Relaxed structures: Hf2Mn4Al3

In Hf2Mn4Al3, the spins of the Mn atoms were started parallel, alternating in sign from one plane of Mn to the next, or absent. Indices refer to the conventional cell of the ordered crystal (P-3m1). The atoms, the lattice and the sizes of the moments relaxed in each state.

Hf2Mn4Al3 (P-3m1), spins ferromagnetic, relaxed in PBEsol (VASP):
{"group": "P-3m1", "cell": {"a": 4.269, "c": 7.89}, "sites": [["Al", "1a", 0, 0, 0], ["Al", "2d", "1/3", "2/3", 0.575], ["Hf", "2d", "1/3", "2/3", 0.2194], ["Mn", "2c", 0, 0, 0.3589], ["Mn", "2d", "1/3", "2/3", 0.8956]]}

Hf2Mn4Al3 (P-3m1), spins ferromagnetic, relaxed in WC (GPAW):
{"group": "P-3m1", "cell": {"a": 4.283, "c": 7.923}, "sites": [["Al", "1a", 0, 0, 0], ["Al", "2d", "1/3", "2/3", 0.5754], ["Hf", "2d", "1/3", "2/3", 0.2201], ["Mn", "2c", 0, 0, 0.3593], ["Mn", "2d", "1/3", "2/3", 0.8959]]}

Hf2Mn4Al3 (P-3m1), spins ferromagnetic, relaxed in r2SCAN (VASP):
{"group": "P-3m1", "cell": {"a": 4.294, "c": 8.04}, "sites": [["Al", "1a", 0, 0, 0], ["Al", "2d", "1/3", "2/3", 0.5733], ["Hf", "2d", "1/3", "2/3", 0.2246], ["Mn", "2c", 0, 0, 0.3592], ["Mn", "2d", "1/3", "2/3", 0.9012]]}

Hf2Mn4Al3 (started in P-3m1), spins alternating (11-20) planes, relaxed in PBEsol (VASP):
{"group": "C2/m", "cell": {"a": 7.358, "b": 4.291, "c": 7.902, "beta": 91.16}, "sites": [["Al", "2a", 0, 0, 0], ["Al", "4i", 0.1669, 0.5, 0.4252], ["Hf", "4i", 0.1692, 0.5, 0.7802], ["Mn", "4i", 0.0009, 0, 0.641], ["Mn", "4i", 0.1597, 0.5, 0.1051]]}

Hf2Mn4Al3 (P-3m1), no spin, relaxed in PBEsol (VASP):
{"group": "P-3m1", "cell": {"a": 4.265, "c": 7.849}, "sites": [["Al", "1a", 0, 0, 0], ["Al", "2d", "1/3", "2/3", 0.5751], ["Hf", "2d", "1/3", "2/3", 0.2162], ["Mn", "2c", 0, 0, 0.359], ["Mn", "2d", "1/3", "2/3", 0.8926]]}

Hf2Mn4Al3 (P-3m1), no spin, relaxed in WC (GPAW):
{"group": "P-3m1", "cell": {"a": 4.281, "c": 7.879}, "sites": [["Al", "1a", 0, 0, 0], ["Al", "2d", "1/3", "2/3", 0.5755], ["Hf", "2d", "1/3", "2/3", 0.2168], ["Mn", "2c", 0, 0, 0.3595], ["Mn", "2d", "1/3", "2/3", 0.893]]}

Hf2Mn4Al3 (P-3m1), no spin, relaxed in r2SCAN (VASP):
{"group": "P-3m1", "cell": {"a": 4.292, "c": 7.866}, "sites": [["Al", "1a", 0, 0, 0], ["Al", "2d", "1/3", "2/3", 0.5755], ["Hf", "2d", "1/3", "2/3", 0.216], ["Mn", "2c", 0, 0, 0.3598], ["Mn", "2d", "1/3", "2/3", 0.8913]]}
